Relaxed structures: MgZnO2

In strained MgZnO2, one Zn atom in 9 was replaced by Mn, Ga or Ag. All runs used one cell of 36 atoms, in which the atoms and the lattice normal to the strained plane relaxed.

MgZnO2 (P3m1), under +3% of biaxial strain in the (0001) plane, relaxed in PBEsol (VASP):
{"group": "P3m1", "cell": {"a": 3.365, "c": 4.902}, "sites": [["Mg", "1a", 0, 0, 0.4826], ["O", "1a", 0, 0, 0.8927], ["O", "1c", "2/3", "1/3", 0.3966], ["Zn", "1c", "2/3", "1/3", 0.9887]]}

Mn substituting for Zn in MgZnO2 (P3m1), under +3% of biaxial strain in the (0001) plane, 1 in 9, spin-polarized, relaxed in PBEsol (VASP):
{"group": "R3m", "cell": {"a": 10.096, "c": 14.763}, "sites": [["Mg", "9b", 0.2214, 0.4428, 0.6048], ["Mg", "9b", 0.2221, 0.111, 0.6061], ["Mg", "9b", 0.2222, 0.4444, 0.9393], ["Mn", "3a", 0, 0, 0.1044], ["O", "3a", 0, 0, 0.2428], ["O", "3a", 0, 0, 0.5766], ["O", "3a", 0, 0, 0.9114], ["O", "9b", 0.2195, 0.4391, 0.7408], ["O", "9b", 0.2217, 0.1109, 0.7424], ["O", "9b", 0.2222, 0.1111, 0.4085], ["O", "18c", 0.0003, 0.3341, 0.9097], ["Zn", "3a", 0, 0, 0.4411], ["Zn", "3a", 0, 0, 0.7751], ["Zn", "18c", 0.0002, 0.3341, 0.1077]]}

Ga substituting for Zn in MgZnO2 (P3m1), under +3% of biaxial strain in the (0001) plane, 1 in 9, relaxed in PBEsol (VASP):
{"group": "R3m", "cell": {"a": 10.096, "c": 14.858}, "sites": [["Ga", "3a", 0, 0, 0.1062], ["Mg", "9b", 0.2215, 0.4429, 0.9396], ["Mg", "9b", 0.222, 0.4439, 0.6037], ["Mg", "9b", 0.222, 0.111, 0.6078], ["O", "3a", 0, 0, 0.2343], ["O", "3a", 0, 0, 0.5778], ["O", "3a", 0, 0, 0.9107], ["O", "9b", 0.2113, 0.1056, 0.0749], ["O", "9b", 0.2204, 0.1102, 0.4069], ["O", "9b", 0.222, 0.444, 0.4096], ["O", "18c", 0.0002, 0.3341, 0.9095], ["Zn", "3a", 0, 0, 0.4439], ["Zn", "3a", 0, 0, 0.7752], ["Zn", "18c", 0.0026, 0.3356, 0.1082]]}

Ag substituting for Zn in MgZnO2 (P3m1), under +3% of biaxial strain in the (0001) plane, 1 in 9, spin-polarized, relaxed in PBEsol (VASP):
{"group": "R3m", "cell": {"a": 10.096, "c": 14.677}, "sites": [["Ag", "3a", 0, 0, 0.0911], ["Mg", "9b", 0.2182, 0.4365, 0.6056], ["Mg", "9b", 0.2206, 0.1103, 0.6104], ["Mg", "9b", 0.222, 0.4439, 0.9333], ["O", "3a", 0, 0, 0.2377], ["O", "3a", 0, 0, 0.5777], ["O", "3a", 0, 0, 0.9219], ["O", "9b", 0.2076, 0.4151, 0.7405], ["O", "9b", 0.2189, 0.1095, 0.4042], ["O", "9b", 0.2194, 0.1097, 0.7475], ["O", "18c", 0.0042, 0.3347, 0.2436], ["Zn", "3a", 0, 0, 0.4415], ["Zn", "3a", 0, 0, 0.7791], ["Zn", "18c", 0.0004, 0.328, 0.4411]]}
